AgAuBi2 (Immm)

AgAuBi2 was built from AgInSn2 (C2/m; itself made from In by substitution) by replacing Sn by Bi, then replacing In by Au.

VASP relaxed the cell in PBE, with PBE PAW potentials (Ag, Au, Bi_d), a 500 eV cutoff, Gaussian smearing of 0.1 eV. A copy was also relaxed with the machine-learned potential MACE-MPA-0.

Computing times, on virtual CPUs of a shared server
Method | k-points | One run
PBE (VASP) | 10×10×10 | 3.8 min on 1 CPU
SCAN (VASP) | 10×10×10 | 13 min on 2 CPUs
MACE-MPA-0 | n/a | under 1 s on 1 CPU
One run is the wall time to compute the 4-atom cell from scratch, at fixed geometry with those k-points, plus any analysis of its bands, orbitals and charges, which differs between methods.

The cell's proportions changed by 59% as it relaxed. The density of states is a broadened average over interpolated bands, and can be 20% or more from the value at the Fermi level itself. The Fermi velocity is from interpolated bands, which at times puts it 10 to 20% too low.

The crystal is orthorhombic (Immm). Its primitive cell in fractional coordinates:
a, b, c = 7.165, 7.165, 3.672 Å; α, β, γ = 104.85°, 104.85°, 35.84°
Ag 0.5 0.5 0
Au 0 0 0.5
Bi 0.8246 0.8246 0.8246
Bi 0.1754 0.1754 0.1754

At 0 K, local-orbital PBE in the program CP2K finds no imaginary vibration at the zone centre. In PBE it is unstable against its elements.

Property | PBE | MACE-MPA-0
Formation energy (eV/atom) | 0.074 | 0.052
Volume per atom (Å³) | 26.58 | 26.39
Bulk modulus (GPa) | n/a | 53
Density of states at E_F (states/eV per atom) | 0.47 | n/a
Highest phonon at Γ (cm⁻¹) | n/a | 128
Mean Fermi velocity (10⁵ m/s) | 7.5 | n/a

It has no band gap in PBE.